Crystal record: TaV2B6 (R-3m)

This crystal was derived from VB2 (P6/mmm) by replacing 33.3% of the V by Ta in an ordered pattern.

Structure relaxed by PBE in a DFT program. Relaxed separately: the machine-learned potential PET-MAD-S 1.6.

Computing times, on virtual CPUs of a shared Intel Xeon (Granite Rapids) server
Method | k-points | One run
PBE | 7×7×7 | 18 s on 1 CPU
r2SCAN | 7×7×7 | 20 s on 1 CPU
PET-MAD-S 1.6 | n/a | under 1 s on 1 CPU
One run is the wall time to compute the 9-atom cell from scratch, at fixed geometry with those k-points, plus any analysis of its bands, orbitals and charges, which differs between methods.

The density of states is a broadened average over interpolated bands, and can be 20% or more from the value at the Fermi level itself.

The crystal is trigonal (R-3m). Its primitive cell in extended XYZ format, in Å:
9
Lattice="-1.5169 -2.6274 -3.1556 -3.0339 0 3.1556 -1.5169 2.6274 -3.1556" pbc="T T T"
B -1.53 -0.868 -1.578
B -4.538 -0.868 -1.578
B -3.034 1.737 -1.578
B -4.538 0.868 -1.578
B -3.034 -1.737 -1.578
B -1.53 0.868 -1.578
Ta 0 0 0
V -3.034 0 0.02
V -3.034 0 -3.176

Formation energy (eV/atom): PBE gives −0.696, PET-MAD-S 1.6 gives −0.762
Volume per atom (Å³): PBE gives 8.38, PET-MAD-S 1.6 gives 8.23
Bulk modulus (GPa): PBE gives 287, PET-MAD-S 1.6 gives 241
Density of states within 0.4 eV of E_F (states/eV per atom): PBE gives 0.44
Shear modulus (GPa): PBE gives 222, PET-MAD-S 1.6 gives 228
Debye temperature from elasticity (K): PBE gives 871, PET-MAD-S 1.6 gives 875

It has no band gap in PBE, and the states at the Fermi level are mainly V d.

At 0 K, PBE finds no imaginary vibration at the zone centre. Its PBE energy of mixing from VB2 and TaB2 in the P6/mmm structure is +17 meV/atom.